TiIrRhPt (Pmmm)

This crystal was derived from TiIrPt2 (P4/mmm) by replacing 50% of the Pt by Rh in an ordered pattern.

The geometry is from r2SCAN (our DFT code, 500 eV cutoff) under symmetry constraints. Single-point runs followed with WC+SOC (GPAW). Values from the hybrid HSE06 (our DFT code) and PBEsol (our DFT code) follow a separate relaxation.

Computing times, on virtual CPUs of a shared AMD EPYC server
Method | k-points | One run
r2SCAN (our DFT code) | 9×9×9 | 38 s on 1 CPU
r2SCAN (GPAW) | 9×9×9 | not given
PBEsol (our DFT code) | 9×9×9 | 21 s on 1 CPU
WC+SOC (GPAW) | 9×9×9 | not given
SCAN (GPAW) | 9×9×9 | not given
HSE06 (our DFT code) | 7×7×7 | 57 s on 2 CPUs
PBEsol+DMFT (w2dynamics) | 12×12×12 | not given
One run is the wall time to compute the 4-atom cell from scratch, at fixed geometry with those k-points, plus any analysis of its bands, orbitals and charges, which differs between methods. DMFT's k-points and times are for primitive cells, which can have fewer atoms, and one run covers its bands and all the iterations of its loop.

The Fermi velocity is from interpolated bands, which at times puts it 10 to 20% too low. HSE06 tends to make a metal's bands too wide and its moments too large, so a GGA is often nearer to measurement. The density of states is a broadened average over interpolated bands, and can be 20% or more from the value at the Fermi level itself.

data_TiIrRhPt
_symmetry_space_group_name_H-M 'Pmmm'
_symmetry_Int_Tables_number 47
_cell_length_a 3.809
_cell_length_b 3.863
_cell_length_c 3.901
_cell_angle_alpha 90
_cell_angle_beta 90
_cell_angle_gamma 90
loop_
_atom_site_label
_atom_site_fract_x
_atom_site_fract_y
_atom_site_fract_z
Ti1 0 0 0
Ir1 0.5 0.5 0
Rh1 0.5 0 0.5
Pt1 0 0.5 0.5

At 0 K, r2SCAN finds no imaginary vibration at the zone centre.

Formation energy (eV/atom): r2SCAN gives −0.831, HSE06 gives −0.933, PBEsol gives −0.788
Volume per atom (Å³): r2SCAN gives 14.35, HSE06 gives 14.16, PBEsol gives 14.13
Bulk modulus (GPa): HSE06 gives 294, PBEsol gives 288
Density of states at E_F (states/eV per atom): r2SCAN gives 0.45, HSE06 gives 0.30, PBEsol gives 0.48, WC+SOC gives 0.52
Shear modulus (GPa): HSE06 gives 184, PBEsol gives 174
Debye temperature from elasticity (K): HSE06 gives 466, PBEsol gives 454
Highest phonon at Γ (cm⁻¹): r2SCAN gives 222, HSE06 gives 237, PBEsol gives 225
Mean Fermi velocity (10⁵ m/s): r2SCAN gives 5.6, HSE06 gives 7.1, PBEsol gives 5.4, WC+SOC gives 5.0

It has no band gap in r2SCAN. It has none in HSE06 either. Dynamical mean-field theory (PBEsol+DMFT in w2dynamics; U = 4.5 eV and J = 0.67 eV on Rh d; U = 3.7 eV and J = 0.57 eV on Ti d) describes the paramagnet at 600 K. Such results depend on U and J. The paramagnet is a Fermi liquid. It has a mass enhancement of 1.1 and no large unscreened d moment.